Relaxed structures: Mg4P6N12S

The amount of Ag in Mg4P6N12S was varied, by putting it in place of one Mg atom in cells of 46 and 23 atoms. In each cell the atoms and the lattice relaxed.

Mg4P6N12S (I-43m), relaxed in r2SCAN+D3(BJ)-ATM:
{"group": "I-43m", "cell": {"a": 8.265}, "sites": [["Mg", "8c", 0.1708, 0.1708, 0.1708], ["N", "24g", 0.0833, 0.3574, 0.6426], ["P", "12d", 0, 0.25, 0.5], ["S", "2a", 0, 0, 0]]}

Ag substituting for Mg in Mg4P6N12S (I-43m), 12.5% Ag, spin-polarized, relaxed in r2SCAN:
{"group": "R3m", "cell": {"a": 11.739, "c": 14.4}, "sites": [["Ag", "3a", 0, 0, 0.649], ["Mg", "3a", 0, 0, 0.1729], ["Mg", "9b", 0.2174, 0.4349, 0.1094], ["Mg", "9b", 0.219, 0.438, 0.6098], ["N", "9b", 0.0389, 0.5195, 0.379], ["N", "9b", 0.0402, 0.5201, 0.8792], ["N", "9b", 0.1836, 0.0918, 0.2353], ["N", "9b", 0.1864, 0.0932, 0.736], ["N", "18c", 0.0543, 0.383, 0.028], ["N", "18c", 0.0545, 0.3843, 0.5282], ["P", "18c", 0.0004, 0.2503, 0.7509], ["P", "18c", 0.0834, 0.4164, 0.9177], ["S", "3a", 0, 0, 0.0014], ["S", "3a", 0, 0, 0.4816]]}

Ag substituting for Mg in Mg4P6N12S (I-43m), 12.5% Ag, spin-polarized, relaxed in PBEsol:
{"group": "R3m", "cell": {"a": 11.757, "c": 14.417}, "sites": [["Ag", "3a", 0, 0, 0.6501], ["Mg", "3a", 0, 0, 0.1723], ["Mg", "9b", 0.218, 0.436, 0.1096], ["Mg", "9b", 0.2194, 0.4389, 0.61], ["N", "9b", 0.0381, 0.519, 0.3788], ["N", "9b", 0.0399, 0.52, 0.8786], ["N", "9b", 0.183, 0.0915, 0.2351], ["N", "9b", 0.1849, 0.0924, 0.7354], ["N", "18c", 0.0548, 0.3835, 0.0282], ["N", "18c", 0.0551, 0.3845, 0.5283], ["P", "18c", 0.0004, 0.25, 0.7508], ["P", "18c", 0.0833, 0.4164, 0.9175], ["S", "3a", 0, 0, 0.0013], ["S", "3a", 0, 0, 0.4846]]}

Ag substituting for Mg in Mg4P6N12S (I-43m), 12.5% Ag, spin-polarized, relaxed in r2SCAN+D3(BJ)-ATM:
{"group": "R3m", "cell": {"a": 11.709, "c": 14.364}, "sites": [["Ag", "3a", 0, 0, 0.6483], ["Mg", "3a", 0, 0, 0.1726], ["Mg", "9b", 0.2176, 0.4352, 0.1096], ["Mg", "9b", 0.2193, 0.4386, 0.61], ["N", "9b", 0.0385, 0.5192, 0.3789], ["N", "9b", 0.0397, 0.5199, 0.8791], ["N", "9b", 0.1833, 0.0916, 0.235], ["N", "9b", 0.1859, 0.0929, 0.7357], ["N", "18c", 0.0546, 0.3833, 0.0282], ["N", "18c", 0.0549, 0.3846, 0.5284], ["P", "18c", 0.0004, 0.2502, 0.7509], ["P", "18c", 0.0833, 0.4164, 0.9177], ["S", "3a", 0, 0, 0.0014], ["S", "3a", 0, 0, 0.4811]]}

Ag substituting for Mg in Mg4P6N12S (I-43m), 25% Ag, spin-polarized, relaxed in r2SCAN:
{"group": "R3m", "cell": {"a": 11.76, "c": 7.228}, "sites": [["Ag", "3a", 0, 0, 0.6988], ["Mg", "9b", 0.2173, 0.4345, 0.781], ["N", "9b", 0.0391, 0.5195, 0.2383], ["N", "9b", 0.1868, 0.0934, 0.5253], ["N", "18c", 0.0536, 0.3827, 0.943], ["P", "18c", 0.0002, 0.2502, 0.496], ["S", "3a", 0, 0, 0.0334]]}

Ag substituting for Mg in Mg4P6N12S (I-43m), 25% Ag, spin-polarized, relaxed in PBEsol:
{"group": "R3m", "cell": {"a": 11.776, "c": 7.229}, "sites": [["Ag", "3a", 0, 0, 0.6967], ["Mg", "9b", 0.2179, 0.4358, 0.7805], ["N", "9b", 0.0382, 0.5191, 0.2394], ["N", "9b", 0.1852, 0.0926, 0.5264], ["N", "18c", 0.0542, 0.3833, 0.9428], ["P", "18c", 0.0001, 0.25, 0.4967], ["S", "3a", 0, 0, 0.0276]]}

Ag substituting for Mg in Mg4P6N12S (I-43m), 25% Ag, spin-polarized, relaxed in r2SCAN+D3(BJ)-ATM:
{"group": "R3m", "cell": {"a": 11.731, "c": 7.21}, "sites": [["Ag", "3a", 0, 0, 0.6998], ["Mg", "9b", 0.2175, 0.4349, 0.7807], ["N", "9b", 0.0386, 0.5193, 0.2385], ["N", "9b", 0.1863, 0.0932, 0.5257], ["N", "18c", 0.0539, 0.383, 0.9426], ["P", "18c", 0.0002, 0.2502, 0.496], ["S", "3a", 0, 0, 0.0342]]}
